Relaxed structures: Pb2SSe

Films of Pb2SSe with (11-20) faces were cut to different thicknesses. Each has the bulk's composition, and bare surfaces. Indices refer to the conventional cell of the ordered crystal (R3m). On the cubic axes of the simpler crystal in which S and Se aren't told apart, (11-20) is of the type {110}. The in-plane lattice was held at the bulk's, and all atoms relaxed.

Pb2SSe (R3m), relaxed in LDA (VASP):
{"group": "R3m", "cell": {"a": 4.208, "c": 20.605}, "sites": [["Pb", "3a", 0, 0, 0.0303], ["Pb", "3a", 0, 0, 0.5369], ["S", "3a", 0, 0, 0.283], ["Se", "3a", 0, 0, 0.783]]}

The (11-20) surface of Pb2SSe (R3m), 4.2 Å film, relaxed in LDA (VASP):
8
Lattice="7.2875 -0.0007 0 -2.4302 6.873 0 0 0 15.1038" pbc="T T F"
Pb 3.486 0.128 6.548
Pb 6.015 3.46 6.548
Se 3.535 5.23 6.695
S 1.107 1.794 6.92
S -0.108 5.231 8.184
Se 4.75 1.794 8.409
Pb 7.23 0.024 8.556
Pb 2.27 3.564 8.556

The (11-20) surface of Pb2SSe (R3m), 6.3 Å film, relaxed in LDA (VASP):
12
Lattice="7.2875 -0.0007 0 -2.4302 6.873 0 0 0 17.2077" pbc="T T F"
Se 3.696 5.113 6.519
Pb 3.291 0.167 6.608
Pb 5.888 3.654 6.616
S 1.275 1.674 6.692
Pb 7.186 0.079 8.604
Se 4.762 1.779 8.604
Pb 2.275 3.531 8.604
S -0.098 5.236 8.604
S 1.275 1.674 10.515
Pb 3.291 0.167 10.599
Pb 5.888 3.654 10.592
Se 3.696 5.113 10.688

The (11-20) surface of Pb2SSe (R3m), 8.4 Å film, relaxed in LDA (VASP):
16
Lattice="7.2875 -0.0007 0 -2.4302 6.873 0 0 0 19.3115" pbc="T T F"
Pb 3.435 0.079 6.535
Pb 6.038 3.529 6.535
Se 3.544 5.225 6.58
S 1.115 1.787 6.736
S -0.102 5.227 8.311
Se 4.756 1.789 8.353
Pb 7.223 0.057 8.467
Pb 2.276 3.532 8.465
Pb 3.491 0.095 10.847
Pb 6.008 3.494 10.844
S 1.113 1.791 11
Se 3.541 5.226 10.958
S -0.1 5.224 12.576
Se 4.759 1.789 12.732
Pb 7.253 0.093 12.776
Pb 2.219 3.515 12.777
